Relaxed structures: Tl

In pure Tl, every Tl atom was replaced by Li, Ag or Cd. Each began in the structure of Tl, and the atoms and the lattice relaxed within its symmetry.

Tl (P63/mmc), relaxed in BLYP (SIESTA):
{"group": "P6_3/mmc", "cell": {"a": 3.816, "c": 5.734}, "sites": [["Tl", "2c", "1/3", "2/3", 0.25]]}

Li (P63/mmc), relaxed in r2SCAN (VASP):
{"group": "P6_3/mmc", "cell": {"a": 3.057, "c": 5.031}, "sites": [["Li", "2c", "1/3", "2/3", 0.25]]}

Li (P63/mmc), relaxed in BLYP (SIESTA) (doubtful: the k-mesh, or the interpolation on it, may be too coarse):
{"group": "P6_3/mmc", "cell": {"a": 3.021, "c": 5.041}, "sites": [["Li", "2c", "1/3", "2/3", 0.25]]}

Ag (P63/mmc), relaxed in BLYP (SIESTA):
{"group": "P6_3/mmc", "cell": {"a": 3.02, "c": 4.928}, "sites": [["Ag", "2c", "1/3", "2/3", 0.25]]}

Cd (P63/mmc), relaxed in LDA (ABINIT):
{"group": "P6_3/mmc", "cell": {"a": 2.922, "c": 5.424}, "sites": [["Cd", "2c", "1/3", "2/3", 0.25]]}

Cd (P63/mmc), relaxed in BLYP (SIESTA):
{"group": "P6_3/mmc", "cell": {"a": 3.133, "c": 5.856}, "sites": [["Cd", "2c", "1/3", "2/3", 0.25]]}
